Relaxed structures: Ti2NbVS8

Shear strain was applied to Ti2NbVS8 between [010] and [100]. The strain is the decrease of the right angle between them, in hundredths of a radian. Indices refer to the conventional cell of the ordered crystal (Pmmm). Only the atoms relaxed in the strained cells.

Ti2NbVS8 (Pmmm), spin-polarized, relaxed in AM05 (SIESTA) (doubtful):
{"group": "Pmmm", "cell": {"a": 3.288, "b": 8.286, "c": 8.306}, "sites": [["Nb", "1f", 0.5, 0.5, 0], ["S", "2o", 0.5, 0.2014, 0], ["S", "2p", 0.5, 0.3043, 0.5], ["S", "2q", 0, 0, 0.2989], ["S", "2r", 0, 0.5, 0.2116], ["Ti", "1a", 0, 0, 0], ["Ti", "1d", 0.5, 0, 0.5], ["V", "1g", 0, 0.5, 0.5]]}

Ti2NbVS8 (Pmmm), +1.5% shear strain between [010] and [100], spin-polarized, relaxed in PBE (Quantum ESPRESSO):
{"group": "P2/m", "cell": {"a": 3.35, "b": 8.381, "c": 8.34, "beta": 90.86}, "sites": [["Nb", "1g", 0.5, 0, 0.5], ["S", "2i", 0, 0.3004, 0], ["S", "2k", 0, 0.2085, 0.5], ["S", "2m", 0.495, 0, 0.8], ["S", "2n", 0.4955, 0.5, 0.3053], ["Ti", "1a", 0, 0, 0], ["Ti", "1e", 0.5, 0.5, 0], ["V", "1f", 0, 0.5, 0.5]]}

Ti2NbVS8 (Pmmm), +1.5% shear strain between [010] and [100], spin-polarized, relaxed in AM05 (SIESTA) (doubtful):
{"group": "P2/m", "cell": {"a": 3.288, "b": 8.306, "c": 8.286, "beta": 90.86}, "sites": [["Nb", "1g", 0.5, 0, 0.5], ["S", "2i", 0, 0.2989, 0], ["S", "2k", 0, 0.2116, 0.5], ["S", "2m", 0.4947, 0, 0.7986], ["S", "2n", 0.4947, 0.5, 0.3043], ["Ti", "1a", 0, 0, 0], ["Ti", "1e", 0.5, 0.5, 0], ["V", "1f", 0, 0.5, 0.5]]}

Ti2NbVS8 (Pmmm), +3% shear strain between [010] and [100], spin-polarized, relaxed in PBE (Quantum ESPRESSO):
{"group": "P2/m", "cell": {"a": 3.351, "b": 8.381, "c": 8.341, "beta": 91.72}, "sites": [["Nb", "1g", 0.5, 0, 0.5], ["S", "2i", 0, 0.3003, 0], ["S", "2k", 0, 0.2086, 0.5], ["S", "2m", 0.49, 0, 0.8], ["S", "2n", 0.491, 0.5, 0.3053], ["Ti", "1a", 0, 0, 0], ["Ti", "1e", 0.5, 0.5, 0], ["V", "1f", 0, 0.5, 0.5]]}

Ti2NbVS8 (Pmmm), +3% shear strain between [010] and [100], spin-polarized, relaxed in AM05 (SIESTA) (doubtful):
{"group": "P2/m", "cell": {"a": 3.289, "b": 8.306, "c": 8.286, "beta": 91.72}, "sites": [["Nb", "1g", 0.5, 0, 0.5], ["S", "2i", 0, 0.2989, 0], ["S", "2k", 0, 0.2116, 0.5], ["S", "2m", 0.4894, 0, 0.7985], ["S", "2n", 0.4893, 0.5, 0.3042], ["Ti", "1a", 0, 0, 0], ["Ti", "1e", 0.5, 0.5, 0], ["V", "1f", 0, 0.5, 0.5]]}

Ti2NbVS8 (Pmmm), +4.5% shear strain between [010] and [100], spin-polarized, relaxed in PBE (Quantum ESPRESSO):
{"group": "P2/m", "cell": {"a": 3.351, "b": 8.381, "c": 8.342, "beta": 92.58}, "sites": [["Nb", "1g", 0.5, 0, 0.5], ["S", "2i", 0, 0.3003, 0], ["S", "2k", 0, 0.2086, 0.5], ["S", "2m", 0.485, 0, 0.7999], ["S", "2n", 0.4864, 0.5, 0.3052], ["Ti", "1a", 0, 0, 0], ["Ti", "1e", 0.5, 0.5, 0], ["V", "1f", 0, 0.5, 0.5]]}

Ti2NbVS8 (Pmmm), +4.5% shear strain between [010] and [100], spin-polarized, relaxed in AM05 (SIESTA) (doubtful):
{"group": "P2/m", "cell": {"a": 3.289, "b": 8.306, "c": 8.287, "beta": 92.58}, "sites": [["Nb", "1g", 0.5, 0, 0.5], ["S", "2i", 0, 0.2988, 0], ["S", "2k", 0, 0.2117, 0.5], ["S", "2m", 0.4841, 0, 0.7985], ["S", "2n", 0.4839, 0.5, 0.3042], ["Ti", "1a", 0, 0, 0], ["Ti", "1e", 0.5, 0.5, 0], ["V", "1f", 0, 0.5, 0.5]]}
